Relaxed structures: Cu3Ti

Superlattices of Cu3Ti and Cu3In were built with (010) interfaces. Each has n planes of Ti and then n of In, and n was varied. Each stands free: its atoms and lattice relaxed, so the two kinds of layer share one in-plane lattice. The two pure crystals are given unstrained, in the same structure.

Cu6TiIn (Pmm2), 1 + 1 superlattice, relaxed in PBEsol:
{"group": "Pmm2", "cell": {"a": 4.328, "b": 5.227, "c": 4.601}, "sites": [["Cu", "1a", 0, 0, 0.8137], ["Cu", "1d", 0.5, 0.5, 0.1724], ["Cu", "2g", 0, 0.2555, 0.3511], ["Cu", "2h", 0.5, 0.2618, 0.6561], ["In", "1c", 0.5, 0, 0.1493], ["Ti", "1b", 0, 0.5, 0.8502]]}

Cu6TiIn (Pmm2), 1 + 1 superlattice, relaxed in HSE06:
{"group": "Pmm2", "cell": {"a": 4.407, "b": 5.25, "c": 4.697}, "sites": [["Cu", "1a", 0, 0, 0.8217], ["Cu", "1d", 0.5, 0.5, 0.1685], ["Cu", "2g", 0, 0.254, 0.3539], ["Cu", "2h", 0.5, 0.261, 0.6513], ["In", "1c", 0.5, 0, 0.145], ["Ti", "1b", 0, 0.5, 0.8542]]}

Cu6TiIn (P21/m), 2 + 2 superlattice, relaxed in PBEsol:
{"group": "P2_1/m", "cell": {"a": 4.541, "b": 4.304, "c": 10.632, "beta": 90.3}, "sites": [["Cu", "2e", 0.1803, 0.75, 0.1211], ["Cu", "2e", 0.1872, 0.75, 0.6296], ["Cu", "2e", 0.3307, 0.25, 0.7597], ["Cu", "2e", 0.3384, 0.25, 0.999], ["Cu", "2e", 0.3414, 0.25, 0.4984], ["Cu", "2e", 0.3504, 0.25, 0.2415], ["In", "2e", 0.1631, 0.75, 0.3712], ["Ti", "2e", 0.1517, 0.75, 0.8815]]}

Cu6TiIn (P21/m), 2 + 2 superlattice, relaxed in HSE06:
{"group": "P2_1/m", "cell": {"a": 4.585, "b": 4.378, "c": 10.802, "beta": 90.32}, "sites": [["Cu", "2e", 0.1803, 0.75, 0.1217], ["Cu", "2e", 0.1841, 0.75, 0.6295], ["Cu", "2e", 0.3265, 0.25, 0.7602], ["Cu", "2e", 0.3379, 0.25, 0.4979], ["Cu", "2e", 0.3392, 0.25, 0.9985], ["Cu", "2e", 0.3516, 0.25, 0.2408], ["In", "2e", 0.1681, 0.75, 0.3703], ["Ti", "2e", 0.1507, 0.75, 0.8835]]}

Cu3In (Pmmn), relaxed in HSE06:
{"group": "Pmmn", "origin": 2, "cell": {"a": 4.398, "b": 5.461, "c": 4.756}, "sites": [["Cu", "2a", 0.25, 0.25, 0.1939], ["Cu", "4e", 0.25, 0.5018, 0.6571], ["In", "2b", 0.25, 0.75, 0.1573]]}
